Relaxed structures: BiIn2SbTe6

In BiIn2SbTe6, one In atom in 6 (site 2 of 2) was replaced by Cd or Pb. All runs used one cell of 30 atoms, in which the atoms and the lattice relaxed.

BiIn2SbTe6 (Cm), relaxed in PBE+D3(BJ) (VASP):
{"group": "Cm", "cell": {"a": 7.463, "b": 4.306, "c": 19.682, "beta": 97.58}, "sites": [["Bi", "2a", 0.2016, 0, 0.5989], ["In", "2a", 0.2981, 0, 0.9022], ["In", "2a", 0.3012, 0.5, 0.3952], ["Sb", "2a", 0.1986, 0.5, 0.0988], ["Te", "2a", 0.1044, 0.5, 0.8245], ["Te", "2a", 0.1078, 0, 0.317], ["Te", "2a", 0.3947, 0, 0.1847], ["Te", "2a", 0.399, 0.5, 0.6892], ["Te", "2a", 0.4971, 0.5, 0.9984], ["Te", "2a", 0.4974, 0, 0.4911]]}

Cd substituting for In (site 2 of 2) in BiIn2SbTe6 (Cm), 1 in 6, relaxed in PBE+D3(BJ) (VASP):
30
Lattice="6.4638 -3.7319 -0.0359 6.4476 3.7039 -0.018 -2.2337 1.2896 19.3952" pbc="T T T"
Te 0.018 -0.01 0.007
Te 4.325 -0.02 -0.011
Te 8.628 -0.032 -0.029
In 4.306 -2.486 1.872
In 2.144 1.244 1.89
In 6.443 1.225 1.872
Te 6.462 -1.256 3.392
Te 2.158 -1.246 3.402
Te 4.302 2.467 3.41
Te -0.046 0.027 6.032
Te 4.256 0.013 6.016
Te 8.564 0.011 5.998
Bi 4.264 -2.462 7.788
Bi 6.407 1.248 7.786
Bi 2.107 1.263 7.804
Te 2.136 -1.233 9.882
Te 6.434 -1.228 9.867
Te 4.265 2.478 9.885
Cd -0.056 0.032 11.729
In 4.248 0.023 11.74
In 8.552 0.014 11.722
Te 4.262 -2.461 13.248
Te 6.406 1.254 13.249
Te 2.101 1.261 13.267
Te 2.075 -1.198 15.716
Te 6.381 -1.213 15.699
Te 4.225 2.516 15.717
Sb -0.077 0.044 17.405
Sb 4.225 0.034 17.4
Sb 8.531 0.028 17.382

Pb substituting for In (site 2 of 2) in BiIn2SbTe6 (Cm), 1 in 6, relaxed in PBE+D3(BJ) (VASP):
30
Lattice="6.4673 -3.7339 -0.0159 6.4682 3.7355 -0.0079 -2.191 1.265 19.5384" pbc="T T T"
Te -0.002 0.001 0.034
Te 4.325 0.001 0.019
Te 8.63 -0.011 0.011
In 4.315 -2.491 1.909
In 2.142 1.257 1.914
In 6.451 1.251 1.906
Te 2.155 -1.244 3.419
Te 6.461 -1.233 3.43
Te 4.299 2.49 3.438
Te -0.023 0.013 5.99
Te 8.608 0.014 6.046
Te 4.292 0.007 6.054
Bi 4.324 -2.496 7.809
Bi 2.11 1.237 7.807
Bi 6.452 1.29 7.799
Te 2.236 -1.291 9.889
Te 6.452 -1.121 9.88
Te 4.197 2.443 9.888
Pb -0.02 0.011 11.802
In 4.293 0.01 11.819
In 8.606 0.013 11.811
Te 4.208 -2.43 13.439
Te 6.453 1.149 13.435
Te 2.232 1.306 13.443
Te 6.436 -1.252 15.902
Te 2.105 -1.216 15.902
Te 4.303 2.521 15.91
Sb -0.025 0.014 17.596
Sb 4.278 0.025 17.582
Sb 8.585 0.018 17.574
